Relaxed structures: BiSbSe2Te

The amount of Ti in BiSbSe2Te was varied, by putting it in place of one Sb atom in cells of 35 and 20 atoms. In each cell the atoms and the lattice relaxed.

Ti substituting for Sb in BiSbSe2Te (R3m), 14.3% Ti, spin-polarized, relaxed in r2SCAN+D3(BJ) (VASP):
{"group": "R3", "cell": {"a": 11.002, "c": 29.6}, "sites": [["Bi", "3a", 0, 0, 0.2598], ["Bi", "9b", 0.047, 0.2392, 0.9259], ["Bi", "9b", 0.142, 0.7149, 0.2615], ["Sb", "9b", 0.0462, 0.2395, 0.1191], ["Sb", "9b", 0.1442, 0.7202, 0.453], ["Se", "3a", 0, 0, 0.0703], ["Se", "3a", 0, 0, 0.6469], ["Se", "9b", 0.0485, 0.2395, 0.7371], ["Se", "9b", 0.0486, 0.2385, 0.3124], ["Se", "9b", 0.1403, 0.7097, 0.6451], ["Se", "9b", 0.1607, 0.7099, 0.0769], ["Te", "3a", 0, 0, 0.8545], ["Te", "9b", 0.0455, 0.2289, 0.5182], ["Te", "9b", 0.1422, 0.7144, 0.8547], ["Ti", "3a", 0, 0, 0.4563]]}

Ti substituting for Sb in BiSbSe2Te (R3m), 14.3% Ti, spin-polarized, relaxed in rev-vdW-DF2 (VASP):
{"group": "R3", "cell": {"a": 11.112, "c": 29.143}, "sites": [["Bi", "3a", 0, 0, 0.8818], ["Bi", "9b", 0.0479, 0.8086, 0.5468], ["Bi", "9b", 0.1405, 0.4273, 0.8823], ["Sb", "9b", 0.0541, 0.8122, 0.3578], ["Sb", "9b", 0.1388, 0.4278, 0.6914], ["Se", "3a", 0, 0, 0.0746], ["Se", "3a", 0, 0, 0.4936], ["Se", "9b", 0.0419, 0.8319, 0.7342], ["Se", "9b", 0.0421, 0.8069, 0.1619], ["Se", "9b", 0.1426, 0.4284, 0.4947], ["Se", "9b", 0.145, 0.4276, 0.0751], ["Te", "3a", 0, 0, 0.2894], ["Te", "9b", 0.0483, 0.8092, 0.9554], ["Te", "9b", 0.1521, 0.4406, 0.2913], ["Ti", "3a", 0, 0, 0.6877]]}

Ti substituting for Sb in BiSbSe2Te (R3m), 25% Ti, spin-polarized, relaxed in r2SCAN+D3(BJ) (VASP):
{"group": "R3m", "cell": {"a": 8.295, "c": 29.321}, "sites": [["Bi", "3a", 0, 0, 0.0979], ["Bi", "9b", 0.1673, 0.3346, 0.4299], ["Sb", "9b", 0.002, 0.501, 0.9047], ["Se", "3a", 0, 0, 0.2883], ["Se", "3a", 0, 0, 0.7096], ["Se", "9b", 0.0052, 0.5026, 0.7115], ["Se", "9b", 0.1804, 0.3607, 0.6148], ["Te", "3a", 0, 0, 0.5026], ["Te", "9b", 0.0133, 0.5067, 0.5056], ["Ti", "3a", 0, 0, 0.9024]]}

Ti substituting for Sb in BiSbSe2Te (R3m), 25% Ti, spin-polarized, relaxed in rev-vdW-DF2 (VASP):
{"group": "R3m", "cell": {"a": 8.371, "c": 28.894}, "sites": [["Bi", "3a", 0, 0, 0.5976], ["Bi", "9b", 0.1673, 0.3345, 0.9281], ["Sb", "9b", 0.0037, 0.5019, 0.4057], ["Se", "3a", 0, 0, 0.2067], ["Se", "3a", 0, 0, 0.791], ["Se", "9b", 0.0072, 0.5036, 0.2091], ["Se", "9b", 0.1841, 0.3682, 0.1167], ["Te", "3a", 0, 0, 0.0028], ["Te", "9b", 0.0161, 0.5081, 0.0064], ["Ti", "3a", 0, 0, 0.404]]}
